Relaxed structures: ScSb3Se2Te4

In ScSb3Se2Te4, a fraction x of the Sb atoms was replaced by Bi. Every composition used one cell of 10 atoms with 3 of these sites, and the atoms and the lattice relaxed.

ScSb3Se2Te4 (Pm), relaxed in r2SCAN+D3(BJ):
{"group": "Pm", "cell": {"a": 7.31, "b": 4.127, "c": 10.442, "beta": 103.83}, "sites": [["Sb", "1a", 0.899, 0, 0.6929], ["Sb", "1b", 0.3785, 0.5, 0.6629], ["Sb", "1b", 0.5924, 0.5, 0.3057], ["Sc", "1a", 0.1232, 0, 0.341], ["Se", "1a", 0.4749, 0, 0.4923], ["Se", "1b", 0.0215, 0.5, 0.4859], ["Te", "1a", 0.2816, 0, 0.8458], ["Te", "1a", 0.7354, 0, 0.159], ["Te", "1b", 0.2118, 0.5, 0.1633], ["Te", "1b", 0.7816, 0.5, 0.8511]]}

ScSb3Se2Te4 (Pm), relaxed in rVV10:
{"group": "Pm", "cell": {"a": 7.434, "b": 4.214, "c": 10.399, "beta": 104.13}, "sites": [["Sb", "1a", 0.8999, 0, 0.6934], ["Sb", "1b", 0.3823, 0.5, 0.6707], ["Sb", "1b", 0.5913, 0.5, 0.3009], ["Sc", "1a", 0.1228, 0, 0.3392], ["Se", "1a", 0.4752, 0, 0.4911], ["Se", "1b", 0.0187, 0.5, 0.4833], ["Te", "1a", 0.2846, 0, 0.8555], ["Te", "1a", 0.7359, 0, 0.1514], ["Te", "1b", 0.2054, 0.5, 0.1576], ["Te", "1b", 0.7838, 0.5, 0.8569]]}

ScSb3Se2Te4 (Pm), relaxed in HSE06+D3(BJ):
{"group": "Pm", "cell": {"a": 7.167, "b": 4.065, "c": 10.022, "beta": 104.21}, "sites": [["Sb", "1a", 0.8997, 0, 0.6945], ["Sb", "1b", 0.3826, 0.5, 0.6701], ["Sb", "1b", 0.5929, 0.5, 0.3034], ["Sc", "1a", 0.1199, 0, 0.3361], ["Se", "1a", 0.4789, 0, 0.4918], ["Se", "1b", 0.0159, 0.5, 0.4854], ["Te", "1a", 0.2871, 0, 0.8576], ["Te", "1a", 0.7316, 0, 0.1476], ["Te", "1b", 0.2068, 0.5, 0.1524], ["Te", "1b", 0.7846, 0.5, 0.8611]]}

ScBiSb2Se2Te4 (Pm), relaxed in r2SCAN+D3(BJ):
{"group": "Pm", "cell": {"a": 7.325, "b": 4.152, "c": 10.464, "beta": 103.94}, "sites": [["Bi", "1a", 0.8937, 0, 0.6827], ["Sb", "1b", 0.3849, 0.5, 0.6702], ["Sb", "1b", 0.5925, 0.5, 0.3064], ["Sc", "1a", 0.123, 0, 0.34], ["Se", "1a", 0.4748, 0, 0.4926], ["Se", "1b", 0.0209, 0.5, 0.4844], ["Te", "1a", 0.2875, 0, 0.8476], ["Te", "1a", 0.7354, 0, 0.161], ["Te", "1b", 0.2108, 0.5, 0.1642], ["Te", "1b", 0.7766, 0.5, 0.8509]]}

ScBiSb2Se2Te4 (Pm), relaxed in rVV10:
{"group": "Pm", "cell": {"a": 7.454, "b": 4.237, "c": 10.42, "beta": 104.19}, "sites": [["Bi", "1a", 0.8952, 0, 0.6849], ["Sb", "1b", 0.3872, 0.5, 0.6769], ["Sb", "1b", 0.5914, 0.5, 0.3014], ["Sc", "1a", 0.1227, 0, 0.3378], ["Se", "1a", 0.4747, 0, 0.491], ["Se", "1b", 0.0183, 0.5, 0.4816], ["Te", "1a", 0.2897, 0, 0.8572], ["Te", "1a", 0.7362, 0, 0.1534], ["Te", "1b", 0.2049, 0.5, 0.1579], ["Te", "1b", 0.7797, 0.5, 0.8579]]}

ScBiSb2Se2Te4 (Pm), relaxed in HSE06+D3(BJ):
{"group": "Pm", "cell": {"a": 7.195, "b": 4.089, "c": 10.045, "beta": 104.29}, "sites": [["Bi", "1a", 0.895, 0, 0.6862], ["Sb", "1b", 0.3878, 0.5, 0.6766], ["Sb", "1b", 0.5924, 0.5, 0.3037], ["Sc", "1a", 0.12, 0, 0.3345], ["Se", "1a", 0.4774, 0, 0.4918], ["Se", "1b", 0.0166, 0.5, 0.4829], ["Te", "1a", 0.2926, 0, 0.8594], ["Te", "1a", 0.7317, 0, 0.1501], ["Te", "1b", 0.2063, 0.5, 0.1524], ["Te", "1b", 0.7802, 0.5, 0.8625]]}

ScBi2SbSe2Te4 (Pm), relaxed in r2SCAN+D3(BJ):
{"group": "Pm", "cell": {"a": 7.408, "b": 4.182, "c": 10.495, "beta": 104.07}, "sites": [["Bi", "1b", 0.382, 0.5, 0.6689], ["Bi", "1b", 0.5954, 0.5, 0.3048], ["Sb", "1a", 0.9037, 0, 0.6929], ["Sc", "1a", 0.1201, 0, 0.3389], ["Se", "1a", 0.4719, 0, 0.4909], ["Se", "1b", 0.0179, 0.5, 0.4832], ["Te", "1a", 0.2764, 0, 0.8527], ["Te", "1a", 0.7397, 0, 0.1537], ["Te", "1b", 0.2035, 0.5, 0.1645], ["Te", "1b", 0.7895, 0.5, 0.8495]]}

ScBi2SbSe2Te4 (Pm), relaxed in rVV10:
{"group": "Pm", "cell": {"a": 7.526, "b": 4.266, "c": 10.438, "beta": 104.34}, "sites": [["Bi", "1b", 0.3853, 0.5, 0.6758], ["Bi", "1b", 0.5941, 0.5, 0.3007], ["Sb", "1a", 0.9041, 0, 0.6941], ["Sc", "1a", 0.1197, 0, 0.3368], ["Se", "1a", 0.4723, 0, 0.4893], ["Se", "1b", 0.0156, 0.5, 0.4808], ["Te", "1a", 0.2801, 0, 0.8619], ["Te", "1a", 0.7395, 0, 0.146], ["Te", "1b", 0.1979, 0.5, 0.1585], ["Te", "1b", 0.7914, 0.5, 0.8561]]}

ScBi2SbSe2Te4 (Pm), relaxed in HSE06+D3(BJ):
{"group": "Pm", "cell": {"a": 7.269, "b": 4.119, "c": 10.078, "beta": 104.38}, "sites": [["Bi", "1b", 0.3854, 0.5, 0.676], ["Bi", "1b", 0.5951, 0.5, 0.3014], ["Sb", "1a", 0.9038, 0, 0.695], ["Sc", "1a", 0.1172, 0, 0.3347], ["Se", "1a", 0.4762, 0, 0.4904], ["Se", "1b", 0.0134, 0.5, 0.4831], ["Te", "1a", 0.281, 0, 0.8646], ["Te", "1a", 0.7363, 0, 0.1413], ["Te", "1b", 0.1987, 0.5, 0.1538], ["Te", "1b", 0.7928, 0.5, 0.8598]]}

ScBi3Se2Te4 (Pm), relaxed in rVV10:
{"group": "Pm", "cell": {"a": 7.544, "b": 4.288, "c": 10.466, "beta": 104.34}, "sites": [["Bi", "1a", 0.899, 0, 0.6864], ["Bi", "1b", 0.3884, 0.5, 0.6803], ["Bi", "1b", 0.594, 0.5, 0.3011], ["Sc", "1a", 0.1204, 0, 0.3354], ["Se", "1a", 0.4722, 0, 0.4894], ["Se", "1b", 0.0157, 0.5, 0.4798], ["Te", "1a", 0.2848, 0, 0.8627], ["Te", "1a", 0.7406, 0, 0.1486], ["Te", "1b", 0.1977, 0.5, 0.1588], ["Te", "1b", 0.7873, 0.5, 0.8574]]}

ScBi3Se2Te4 (Pm), relaxed in HSE06+D3(BJ):
{"group": "Pm", "cell": {"a": 7.288, "b": 4.143, "c": 10.109, "beta": 104.38}, "sites": [["Bi", "1a", 0.8988, 0, 0.6877], ["Bi", "1b", 0.3889, 0.5, 0.6808], ["Bi", "1b", 0.5944, 0.5, 0.3016], ["Sc", "1a", 0.118, 0, 0.3332], ["Se", "1a", 0.4755, 0, 0.4903], ["Se", "1b", 0.014, 0.5, 0.4811], ["Te", "1a", 0.2864, 0, 0.8657], ["Te", "1a", 0.7372, 0, 0.1442], ["Te", "1b", 0.1983, 0.5, 0.1537], ["Te", "1b", 0.7885, 0.5, 0.8617]]}
